Relaxed structures: Nb2Mo2SSe7

In Nb2Mo2SSe7, every Nb atom was replaced by V or Ta. Each began in the structure of Nb2Mo2SSe7, and the atoms and the lattice relaxed within its symmetry.

V2Mo2SSe7 (P3m1), held on the lattice of Nb2Mo2SSe7, spin-polarized, relaxed in rev-vdW-DF2 (VASP):
{"group": "P3m1", "cell": {"a": 3.36, "c": 25.666}, "sites": [["Mo", "1b", "1/3", "2/3", 0.372], ["Mo", "1c", "2/3", "1/3", 0.6279], ["S", "1b", "1/3", "2/3", 0.0632], ["Se", "1b", "1/3", "2/3", 0.1805], ["Se", "1b", "1/3", "2/3", 0.5632], ["Se", "1b", "1/3", "2/3", 0.6925], ["Se", "1c", "2/3", "1/3", 0.3073], ["Se", "1c", "2/3", "1/3", 0.4366], ["Se", "1c", "2/3", "1/3", 0.8182], ["Se", "1c", "2/3", "1/3", 0.9418], ["V", "1b", "1/3", "2/3", 0.8801], ["V", "1c", "2/3", "1/3", 0.1168]]}
